Relaxed structures: B2AsSb

A uniaxial stress strained B2AsSb along [0001]. Positive strain is tensile. Indices refer to the conventional cell of the ordered crystal (R3m). On the cubic axes of the simpler crystal in which As and Sb aren't told apart, [0001] is of the type <111>. The atoms and the rest of the lattice relaxed, so that the only stress is the imposed one.

B2AsSb (R3m), -2% uniaxial strain along [0001], relaxed in PBEsol (GPAW):
{"group": "R3m", "cell": {"a": 3.547, "c": 17.013}, "sites": [["As", "3a", 0, 0, 0.9994], ["B", "3a", 0, 0, 0.3698], ["B", "3a", 0, 0, 0.8799], ["Sb", "3a", 0, 0, 0.501]]}

B2AsSb (R3m), -1% uniaxial strain along [0001], relaxed in PBEsol (GPAW):
{"group": "R3m", "cell": {"a": 3.542, "c": 17.187}, "sites": [["As", "3a", 0, 0, 0.0009], ["B", "3a", 0, 0, 0.1198], ["B", "3a", 0, 0, 0.63], ["Sb", "3a", 0, 0, 0.4993]]}

B2AsSb (R3m), +1% uniaxial strain along [0001], relaxed in PBEsol (GPAW):
{"group": "R3m", "cell": {"a": 3.533, "c": 17.534}, "sites": [["As", "3a", 0, 0, 0.9987], ["B", "3a", 0, 0, 0.3702], ["B", "3a", 0, 0, 0.8807], ["Sb", "3a", 0, 0, 0.5004]]}

B2AsSb (R3m), +2% uniaxial strain along [0001], relaxed in PBEsol (GPAW):
{"group": "R3m", "cell": {"a": 3.529, "c": 17.707}, "sites": [["As", "3a", 0, 0, 0.0015], ["B", "3a", 0, 0, 0.1191], ["B", "3a", 0, 0, 0.6297], ["Sb", "3a", 0, 0, 0.4997]]}

B2AsSb (R3m), +2% uniaxial strain along [0001], other dimensions held, relaxed in PBEsol (GPAW):
{"group": "R3m", "cell": {"a": 3.535, "c": 17.707}, "sites": [["As", "3a", 0, 0, 0.0015], ["B", "3a", 0, 0, 0.1191], ["B", "3a", 0, 0, 0.6297], ["Sb", "3a", 0, 0, 0.4997]]}
